Relaxed structures: WB2

One point defect at a time was put into WB2: B vacancy (site 1 of 3); W vacancy. The perfect cell has 48 atoms. Its lattice was held, and the atoms relaxed.

A neutral B vacancy (site 1 of 3) in WB2 (P63/mmc), 48-atom cell, relaxed in r2SCAN (VASP):
{"group": "P3m1", "cell": {"a": 6.025, "c": 13.978}, "sites": [["B", "1a", 0, 0, 0.7463], ["B", "1a", 0, 0, 0.9769], ["B", "1b", "1/3", "2/3", 0.2498], ["B", "1b", "1/3", "2/3", 0.7452], ["B", "1c", "2/3", "1/3", 0.023], ["B", "1c", "2/3", "1/3", 0.2494], ["B", "1c", "2/3", "1/3", 0.4763], ["B", "3d", 0.0004, 0.5002, 0.9771], ["B", "3d", 0.1665, 0.333, 0.023], ["B", "3d", 0.1668, 0.3335, 0.2502], ["B", "3d", 0.1671, 0.3342, 0.4765], ["B", "3d", 0.333, 0.1665, 0.2517], ["B", "3d", 0.3335, 0.1668, 0.7489], ["B", "3d", 0.5003, 0.0005, 0.5232], ["B", "3d", 0.5003, 0.0006, 0.7511], ["W", "1a", 0, 0, 0.1362], ["W", "1a", 0, 0, 0.3636], ["W", "1c", "2/3", "1/3", 0.6347], ["W", "1c", "2/3", "1/3", 0.8643], ["W", "3d", 0.0026, 0.5013, 0.3648], ["W", "3d", 0.1668, 0.3337, 0.8642], ["W", "3d", 0.1699, 0.3398, 0.6374], ["W", "3d", 0.5001, 0.0002, 0.1358]]}

A neutral W vacancy in WB2 (P63/mmc), 48-atom cell, relaxed in r2SCAN (VASP):
{"group": "P3m1", "cell": {"a": 6.025, "c": 13.978}, "sites": [["B", "1a", 0, 0, 0.521], ["B", "1a", 0, 0, 0.7488], ["B", "1a", 0, 0, 0.983], ["B", "1b", "1/3", "2/3", 0.2497], ["B", "1b", "1/3", "2/3", 0.7504], ["B", "1c", "2/3", "1/3", 0.0264], ["B", "1c", "2/3", "1/3", 0.2521], ["B", "1c", "2/3", "1/3", 0.4771], ["B", "3d", 0.0005, 0.5002, 0.7515], ["B", "3d", 0.0007, 0.5003, 0.9795], ["B", "3d", 0.1646, 0.3291, 0.2466], ["B", "3d", 0.1666, 0.3332, 0.0225], ["B", "3d", 0.167, 0.334, 0.4757], ["B", "3d", 0.3249, 0.1625, 0.2434], ["B", "3d", 0.333, 0.1665, 0.7503], ["B", "3d", 0.5, 0.0001, 0.5226], ["W", "1a", 0, 0, 0.3602], ["W", "1c", "2/3", "1/3", 0.6363], ["W", "1c", "2/3", "1/3", 0.8666], ["W", "3d", 0.0047, 0.5023, 0.3645], ["W", "3d", 0.1646, 0.3292, 0.8662], ["W", "3d", 0.1671, 0.3341, 0.6358], ["W", "3d", 0.5007, 0.0014, 0.139]]}
